Crystal record: SnSiO3 (R-3)

This crystal was modelled from MgSiO3 (R-3) by replacing Mg by Sn.

We optimised the atoms and lattice with plane-wave PBEsol in GPAW, keeping the symmetry. We then ran the hybrid PBE0@PBE (GPAW) and TPSS (VASP) on the result. For comparison we relaxed it with the machine-learned potential MACE-MPA-0.

Computing times, on virtual CPUs of a shared server
Method | k-points | One run
PBEsol (GPAW) | 7×7×7 | 4.9 min on 8 CPUs
TPSS (VASP) | 7×7×7 | not given
PBE0@PBE (GPAW) | 4×4×4 | 9.3 min on 8 CPUs
MACE-MPA-0 | n/a | under 1 s on 1 CPU
One run is the wall time to compute the 10-atom cell from scratch, at fixed geometry with those k-points, plus any analysis of its bands, orbitals and charges, which differs between methods.

The cell's proportions changed by 55% as it relaxed. The PBE0@PBE k-mesh misses a band edge, which was reached by a step of 0.16 eV along the PBEsol bands. In PBEsol, the conduction edge lies off the points of symmetry and was only roughly located, which at times puts the electron mass 10% or more off.

{"space_group": "R-3 (No. 148, hexagonal axes)", "abc_angstrom": [4.732, 4.732, 20.938], "angles": [90, 90, 120], "sites": [["O", "18f", 0.3337, 0.0389, 0.2138], ["Sn", "6c", 0, 0, 0.3957], ["Si", "6c", 0, 0, 0.1668]]}

Si has 6 O at 1.79 Å; Sn has 3 O at 2.13 Å.

Property | Method and value
Band gap (eV) | PBEsol gives 1.73, PBE0@PBE gives 3.15, TPSS gives 1.91
Formation energy (eV/atom) | PBEsol gives −2.200, MACE-MPA-0 gives −2.308
Volume per atom (Å³) | PBEsol gives 13.53, MACE-MPA-0 gives 14.45
Bulk modulus (GPa) | MACE-MPA-0 gives 66
Harmonic-mean electron mass (m_e) | PBEsol gives 0.855
Harmonic-mean hole mass (m_e) | PBEsol gives 0.45

In PBEsol the gap is indirect; the valence edge is mainly Sn s and O p; the conduction edge is mainly Sn p and O p.

At 0 K, MACE-MPA-0 finds no imaginary vibration in a supercell of 80 atoms.